Magnetic moments of Nd2Mn12As7 (P-3)

The starting structure is that of Er2Rh12P7 (P-3), with Er replaced by Nd, Rh replaced by Mn, and P replaced by As.

Method
VASP relaxed the atoms and the lattice in PBE, with PBE PAW potentials (Mn_pv, As, Nd_3), a 520 eV cutoff, Gaussian smearing of 0.1 eV and 3×3×7 k-points along the computed cell's own vectors. The spins are collinear and spin–orbit coupling is left out, so no moment has an orbital part. An atom's moment is the part within a sphere round it, so the atoms' moments needn't add up to the cell's. In a test, such moments on V to Ni lay typically 0.2 to 0.4 μB from measured ordered moments. In a test, a search of spin orders like the one below ended with antiparallel spins for three in four known antiferromagnets, and with parallel ones for seven in eight ferromagnets.

Computing times, on virtual CPUs of a shared Intel Xeon server
Method | k-points | Work | Runs | Total CPU time
PBE (VASP) | 3×3×7 | 1 cell of 21 atoms, relaxed | 5 | 5.1 h
A total includes any relaxation, mostly from another method's geometry, and further runs for band edges, spin states, other properties or references, whose cells and meshes can differ.

A machine-learned potential finds that the relaxed structure, once disturbed, distorts and gains about 31 meV per atom or more. The 4f electrons of Nd are frozen in the core, as in Nd³⁺, so no computed moment includes theirs. By Hund's rules the free ion has 3.27 μB, from spin and orbit together, and a crystal's field can lower that. The PBE formation energy is against the pure elements, each relaxed by the same method, and has no fitted corrections. In a test on known compounds, such values lay typically 0.05 eV per atom from measured enthalpies, and over 0.18 in one case of ten. It doesn't show whether the crystal is stable against other compounds.

Structure
The crystal is trigonal (P-3). Its 21-atom cell in JSON:
{"lattice_angstrom": [[9.9705, 0.0, 0.0], [-4.9852, 8.6347, 0.0], [0.0, 0.0, 3.7307]], "species": ["Mn", "Mn", "Mn", "Mn", "Mn", "Mn", "Mn", "Mn", "Mn", "Mn", "Mn", "Mn", "As", "As", "As", "As", "As", "As", "As", "Nd", "Nd"], "fractional": [[0.4295, 0.0455, 0.7501], [0.9545, 0.384, 0.7501], [0.616, 0.5705, 0.7501], [0.5705, 0.9545, 0.2499], [0.0455, 0.616, 0.2499], [0.384, 0.4295, 0.2499], [0.1542, 0.2626, 0.7497], [0.7374, 0.8916, 0.7497], [0.1084, 0.8458, 0.7497], [0.8458, 0.7374, 0.2503], [0.2626, 0.1084, 0.2503], [0.8916, 0.1542, 0.2503], [0.0, 0.0, 0.5], [0.4158, 0.2895, 0.751], [0.7105, 0.1264, 0.751], [0.8736, 0.5842, 0.751], [0.5842, 0.7105, 0.249], [0.2895, 0.8736, 0.249], [0.1264, 0.4158, 0.249], [0.3333, 0.6667, 0.7494], [0.6667, 0.3333, 0.2506]]}

Spin moments in μB, without the 4f electrons of Nd, in the same order of atoms:
PBE: 2.16 2.16 2.16 2.16 2.16 2.16 2.81 2.81 2.81 2.81 2.81 2.81 −0.15 −0.09 −0.09 −0.09 −0.09 −0.09 −0.09 −0.10 −0.10

Results
Property | Method and value
Net spin moment of the 21-atom cell, without the 4f electrons of Nd | PBE gives 29.37 μB
Formation energy | PBE gives −0.315 eV/atom
Volume | PBE gives 15.29 Å³ per atom

In PBE the state given has parallel spins, and no gap or one of under 0.1 eV. Its spins started with sizes of 4 μB on Mn. The crystal was first relaxed from a start with parallel spins, and two other patterns of signs were then tried at that geometry. The first state is the one given. The nearest other had antiparallel spins that cancel, and lay 15 meV per atom of Mn above it. An order that wasn't tried may lie lower. The relaxation kept the symmetry of the atoms and their starting spins. Any distortions of under 0.02 Å were then averaged out.